Relaxed structures: FePd2O6

Sheets with different numbers of (0001) layers were taken from layered FePd2O6, stacked as in the bulk. Each sheet stands free in vacuum, and its atoms and in-plane lattice relaxed.

FePd2O6 (P-31m), spin-polarized, relaxed in rVV10 (doubtful):
{"group": "P-31m", "cell": {"a": 5.259, "c": 4.213}, "sites": [["Fe", "1a", 0, 0, 0], ["O", "6k", 0, 0.3162, 0.229], ["Pd", "2c", "1/3", "2/3", 0]]}

A sheet of FePd2O6 (P-31m), 1 layer, spin-polarized, relaxed in r2SCAN+rVV10:
9
Lattice="5.1931 0 0 -2.5966 4.4974 0 0 0 14.9287" pbc="T T F"
O 1.692 0 6.499
O -0.846 1.465 6.499
O 1.75 3.032 6.499
Fe 0 0 7.464
Pd 2.597 1.499 7.464
Pd 0 2.998 7.464
O 3.501 0 8.43
O 0.846 1.465 8.43
O -1.75 3.032 8.43

A sheet of FePd2O6 (P-31m), 1 layer, spin-polarized, relaxed in rVV10 (doubtful):
9
Lattice="5.2481 0 0 -2.6241 4.545 0 0 0 14.9287" pbc="T T F"
O 1.661 0 6.496
O -0.83 1.438 6.496
O 1.794 3.107 6.496
Fe 0 0 7.464
Pd 2.624 1.515 7.464
Pd 0 3.03 7.464
O 3.588 0 8.432
O 0.83 1.438 8.432
O -1.794 3.107 8.432

A sheet of FePd2O6 (P-31m), 2 layers, spin-polarized, relaxed in r2SCAN+rVV10:
18
Lattice="5.204 0 0 -2.602 4.5068 0 0 0 19.1405" pbc="T T F"
O 1.699 0 6.536
O -0.85 1.471 6.536
O 1.752 3.035 6.536
Fe 0 0 7.479
Pd 2.602 1.502 7.502
Pd 0 3.005 7.502
O 3.507 0 8.461
O 0.849 1.47 8.461
O -1.753 3.037 8.461
O 1.697 0 10.679
O -0.849 1.47 10.679
O 1.753 3.037 10.679
Pd 2.602 1.502 11.638
Pd 0 3.005 11.638
Fe 0 0 11.661
O 3.505 0 12.605
O 0.85 1.471 12.605
O -1.752 3.035 12.605

A sheet of FePd2O6 (P-31m), 2 layers, spin-polarized, relaxed in rVV10 (doubtful):
18
Lattice="5.2525 0 0 -2.6262 4.5488 0 0 0 19.1405" pbc="T T F"
O 1.66 0 6.477
O -0.83 1.437 6.477
O 1.796 3.112 6.477
Fe 0 0 7.443
Pd 2.626 1.516 7.445
Pd 0 3.033 7.445
O 3.589 0 8.411
O 0.832 1.44 8.411
O -1.795 3.108 8.411
O 1.663 0 10.729
O -0.832 1.44 10.729
O 1.795 3.108 10.729
Fe 0 0 11.698
Pd 2.626 1.516 11.696
Pd 0 3.033 11.696
O 3.593 0 12.664
O 0.83 1.437 12.664
O -1.796 3.112 12.664

A sheet of FePd2O6 (P-31m), 3 layers, spin-polarized, relaxed in r2SCAN+rVV10:
27
Lattice="5.2059 0 0 -2.603 4.5085 0 0 0 23.3524" pbc="T T F"
O 1.7 0 6.554
O -0.85 1.473 6.554
O 1.753 3.036 6.554
Fe 0 0 7.5
Pd 2.603 1.503 7.521
Pd 0 3.006 7.521
O 3.509 0 8.479
O 0.848 1.469 8.479
O -1.755 3.039 8.479
O 1.698 0 10.715
O -0.849 1.471 10.715
O 1.754 3.038 10.715
Fe 0 0 11.676
Pd 2.603 1.503 11.676
Pd 0 3.006 11.676
O 3.508 0 12.638
O 0.849 1.471 12.638
O -1.754 3.038 12.638
O 1.697 0 14.873
O -0.848 1.469 14.873
O 1.755 3.039 14.873
Pd 2.603 1.503 15.832
Pd 0 3.006 15.832
Fe 0 0 15.853
O 3.505 0 16.798
O 0.85 1.473 16.798
O -1.753 3.036 16.798

A sheet of FePd2O6 (P-31m), 3 layers, spin-polarized, relaxed in rVV10 (doubtful):
27
Lattice="5.2545 0 0 -2.6273 4.5505 0 0 0 23.3524" pbc="T T F"
O 1.66 0 6.477
O -0.83 1.438 6.477
O 1.797 3.113 6.477
Fe 0 0 7.441
Pd 2.627 1.517 7.444
Pd 0 3.034 7.444
O 3.59 0 8.409
O 0.832 1.441 8.409
O -1.795 3.109 8.409
O 1.662 0 10.71
O -0.831 1.439 10.71
O 1.796 3.111 10.71
Fe 0 0 11.676
Pd 2.627 1.517 11.676
Pd 0 3.034 11.676
O 3.593 0 12.642
O 0.831 1.439 12.642
O -1.796 3.111 12.642
O 1.664 0 14.943
O -0.832 1.441 14.943
O 1.795 3.109 14.943
Fe 0 0 15.911
Pd 2.627 1.517 15.908
Pd 0 3.034 15.908
O 3.594 0 16.876
O 0.83 1.438 16.876
O -1.797 3.113 16.876
